Relaxed structures: SrO

In SrO, one Sr atom in 16 was replaced by Ti, Er or Pb. All runs used one cell of 32 atoms, in which the atoms and the lattice relaxed.

Ti substituting for Sr in SrO (Fm-3m), 1 in 16, spin-polarized, relaxed in PBEsol (VASP):
{"group": "Im-3m", "cell": {"a": 10.145}, "sites": [["O", "8c", 0.25, 0.25, 0.25], ["O", "12d", 0, 0.25, 0.5], ["O", "12e", 0, 0, 0.224], ["Sr", "6b", 0, 0, 0.5], ["Sr", "24h", 0, 0.2466, 0.2466], ["Ti", "2a", 0, 0, 0]]}

Ti substituting for Sr in SrO (Fm-3m), 1 in 16, spin-polarized, relaxed in r2SCAN (VASP):
{"group": "Im-3m", "cell": {"a": 10.234}, "sites": [["O", "8c", 0.25, 0.25, 0.25], ["O", "12d", 0, 0.25, 0.5], ["O", "12e", 0, 0, 0.2316], ["Sr", "6b", 0, 0, 0.5], ["Sr", "24h", 0, 0.2467, 0.2467], ["Ti", "2a", 0, 0, 0]]}

Ti substituting for Sr in SrO (Fm-3m), 1 in 16, spin-polarized, relaxed in mBEEF (VASP):
{"group": "Im-3m", "cell": {"a": 10.289}, "sites": [["O", "8c", 0.25, 0.25, 0.25], ["O", "12d", 0, 0.25, 0.5], ["O", "12e", 0, 0, 0.234], ["Sr", "6b", 0, 0, 0.5], ["Sr", "24h", 0, 0.2467, 0.2467], ["Ti", "2a", 0, 0, 0]]}

Pb substituting for Sr in SrO (Fm-3m), 1 in 16, relaxed in PBEsol (VASP):
{"group": "Im-3m", "cell": {"a": 10.272}, "sites": [["O", "8c", 0.25, 0.25, 0.25], ["O", "12d", 0, 0.25, 0.5], ["O", "12e", 0, 0, 0.2547], ["Pb", "2a", 0, 0, 0], ["Sr", "6b", 0, 0, 0.5], ["Sr", "24h", 0, 0.2497, 0.2497]]}

Pb substituting for Sr in SrO (Fm-3m), 1 in 16, relaxed in r2SCAN (VASP):
{"group": "Im-3m", "cell": {"a": 10.343}, "sites": [["O", "8c", 0.25, 0.25, 0.25], ["O", "12d", 0, 0.25, 0.5], ["O", "12e", 0, 0, 0.2544], ["Pb", "2a", 0, 0, 0], ["Sr", "6b", 0, 0, 0.5], ["Sr", "24h", 0, 0.2497, 0.2497]]}

Pb substituting for Sr in SrO (Fm-3m), 1 in 16, relaxed in mBEEF (VASP):
{"group": "Im-3m", "cell": {"a": 10.391}, "sites": [["O", "8c", 0.25, 0.25, 0.25], ["O", "12d", 0, 0.25, 0.5], ["O", "12e", 0, 0, 0.2544], ["Pb", "2a", 0, 0, 0], ["Sr", "6b", 0, 0, 0.5], ["Sr", "24h", 0, 0.2497, 0.2497]]}
